Relaxed structures: V3Ru

The amount of Ta in V3Ru was varied, by putting it in place of one V atom (site 1 of 2) in cells of 32, 16 and 8 atoms. In each cell the atoms and the lattice relaxed.

V3Ru (Cmcm), relaxed in HSE06:
{"group": "Cmcm", "cell": {"a": 5.938, "b": 8.316, "c": 4.192}, "sites": [["Ru", "4c", 0, 0.3732, 0.25], ["V", "4c", 0, 0.1204, 0.75], ["V", "8g", 0.2457, 0.1247, 0.25]]}

Ta substituting for V (site 1 of 2) in V3Ru (Cmcm), 4.17% Ta, relaxed in r2SCAN:
{"group": "Fmm2", "cell": {"a": 8.444, "b": 11.973, "c": 16.851}, "sites": [["Ru", "4a", 0, 0, 0.0617], ["Ru", "4a", 0, 0, 0.5617], ["Ru", "8b", 0.25, 0.25, 0.4388], ["Ru", "8c", 0, 0.2488, 0.8117], ["Ru", "8d", 0.2483, 0, 0.6875], ["Ta", "4a", 0, 0, 0.3135], ["V", "4a", 0, 0, 0.8141], ["V", "8b", 0.25, 0.25, 0.1855], ["V", "8c", 0, 0.1228, 0.938], ["V", "8c", 0, 0.1255, 0.4398], ["V", "8c", 0, 0.1262, 0.6868], ["V", "8c", 0, 0.1291, 0.1852], ["V", "8c", 0, 0.2499, 0.5642], ["V", "8d", 0.2488, 0, 0.9366], ["V", "16e", 0.2451, 0.1249, 0.8126], ["V", "16e", 0.2499, 0.1267, 0.0627]]}

Ta substituting for V (site 1 of 2) in V3Ru (Cmcm), 4.17% Ta, relaxed in PBEsol:
{"group": "Fmm2", "cell": {"a": 8.385, "b": 11.896, "c": 16.761}, "sites": [["Ru", "4a", 0, 0, 0.0619], ["Ru", "4a", 0, 0, 0.562], ["Ru", "8b", 0.25, 0.25, 0.4385], ["Ru", "8c", 0, 0.2489, 0.8119], ["Ru", "8d", 0.2483, 0, 0.6872], ["Ta", "4a", 0, 0, 0.3132], ["V", "4a", 0, 0, 0.8137], ["V", "8b", 0.25, 0.25, 0.1858], ["V", "8c", 0, 0.1226, 0.938], ["V", "8c", 0, 0.1252, 0.4398], ["V", "8c", 0, 0.1265, 0.6868], ["V", "8c", 0, 0.1293, 0.1853], ["V", "8c", 0, 0.2499, 0.5638], ["V", "8d", 0.2486, 0, 0.9371], ["V", "16e", 0.2452, 0.1247, 0.8125], ["V", "16e", 0.2499, 0.127, 0.0626]]}

Ta substituting for V (site 1 of 2) in V3Ru (Cmcm), 4.17% Ta, relaxed in HSE06:
{"group": "Fmm2", "cell": {"a": 8.425, "b": 11.915, "c": 16.705}, "sites": [["Ru", "4a", 0, 0, 0.0615], ["Ru", "4a", 0, 0, 0.5617], ["Ru", "8b", 0.25, 0.25, 0.4389], ["Ru", "8c", 0, 0.2488, 0.8116], ["Ru", "8d", 0.2482, 0, 0.6876], ["Ta", "4a", 0, 0, 0.3138], ["V", "4a", 0, 0, 0.8148], ["V", "8b", 0.25, 0.25, 0.1848], ["V", "8c", 0, 0.1224, 0.9381], ["V", "8c", 0, 0.1256, 0.44], ["V", "8c", 0, 0.1263, 0.6865], ["V", "8c", 0, 0.1298, 0.1849], ["V", "8c", 0, 0.2499, 0.5647], ["V", "8d", 0.2489, 0, 0.9361], ["V", "16e", 0.2442, 0.1249, 0.8126], ["V", "16e", 0.2498, 0.127, 0.0628]]}

Ta substituting for V (site 1 of 2) in V3Ru (Cmcm), 8.33% Ta, relaxed in r2SCAN:
16
Lattice="6.0128 0 0 -3.0064 -4.2261 -4.2389 3.0064 4.2261 -4.2389" pbc="T T T"
V 0 -1.034 -7.417
V 1.504 1.053 -7.391
V 4.509 1.053 -7.391
Ru 0 -3.151 -5.299
V 1.459 -1.026 -5.299
V 4.554 -1.026 -5.299
V 6.013 1.025 -5.299
Ru 3.006 1.065 -5.299
V 4.514 3.14 -5.299
V 7.512 3.14 -5.299
Ru 3.006 -1.063 -3.169
V 0 -1.034 -3.181
V 1.504 1.053 -3.206
V 4.509 1.053 -3.206
Ru 6.013 3.163 -3.189
Ta 6.013 1.039 -1.06

Ta substituting for V (site 1 of 2) in V3Ru (Cmcm), 8.33% Ta, relaxed in PBEsol:
16
Lattice="5.9732 0 0 -2.9866 -4.2023 -4.2102 2.9866 4.2023 -4.2102" pbc="T T T"
V 0 -1.036 -7.365
V 1.491 1.048 -7.34
V 4.482 1.048 -7.34
Ru 0 -3.138 -5.263
V 1.447 -1.02 -5.263
V 4.526 -1.02 -5.263
V 5.973 1.027 -5.263
Ru 2.987 1.056 -5.263
V 4.48 3.122 -5.263
V 7.466 3.122 -5.263
V 0 -1.036 -3.161
V 1.491 1.048 -3.185
V 4.482 1.048 -3.185
Ru 5.973 3.15 -3.167
Ru 2.987 -1.052 -3.148
Ta 5.973 1.038 -1.053

Ta substituting for V (site 1 of 2) in V3Ru (Cmcm), 8.33% Ta, relaxed in HSE06:
16
Lattice="5.9853 0 0 -2.9927 -4.1871 -4.2347 2.9927 4.1871 -4.2347" pbc="T T T"
V 0 -1.013 -7.414
V 1.498 1.042 -7.382
V 4.487 1.042 -7.382
Ru 0 -3.118 -5.293
V 1.445 -1.012 -5.293
V 4.54 -1.012 -5.293
V 5.985 1.003 -5.293
Ru 2.993 1.054 -5.293
V 4.495 3.109 -5.293
V 7.475 3.109 -5.293
Ru 2.993 -1.058 -3.165
V 0 -1.013 -3.173
V 1.498 1.042 -3.205
V 4.487 1.042 -3.205
Ru 5.985 3.13 -3.187
Ta 5.985 1.025 -1.059

Ta substituting for V (site 1 of 2) in V3Ru (Cmcm), 16.7% Ta, relaxed in r2SCAN:
8
Lattice="0 0 -4.2678 -3.0306 -4.2587 0 -3.0306 4.2587 0" pbc="T T T"
Ru -3.031 -1.063 -3.201
V -4.521 1.061 -3.201
V -1.54 1.061 -3.201
V -3.031 3.21 -3.201
Ta -3.031 -3.214 -1.067
V -4.564 -1.066 -1.067
V -1.497 -1.066 -1.067
Ru -3.031 1.079 -1.067

Ta substituting for V (site 1 of 2) in V3Ru (Cmcm), 16.7% Ta, relaxed in PBEsol:
8
Lattice="0 0 -4.2392 -3.0103 -4.2353 0 -3.0103 4.2353 0" pbc="T T T"
Ru -3.01 -1.052 -3.179
V -4.495 1.057 -3.179
V -1.526 1.057 -3.179
V -3.01 3.184 -3.179
Ta -3.01 -3.191 -1.06
V -4.537 -1.061 -1.06
V -1.484 -1.061 -1.06
Ru -3.01 1.069 -1.06

Ta substituting for V (site 1 of 2) in V3Ru (Cmcm), 16.7% Ta, relaxed in HSE06:
8
Lattice="0 0 -4.2655 -3.0185 -4.2219 0 -3.0185 4.2219 0" pbc="T T T"
Ru -3.018 -1.059 -3.199
V -4.499 1.05 -3.199
V -1.538 1.05 -3.199
V -3.018 3.195 -3.199
Ta -3.018 -3.193 -1.066
V -4.547 -1.057 -1.066
V -1.49 -1.057 -1.066
Ru -3.018 1.071 -1.066
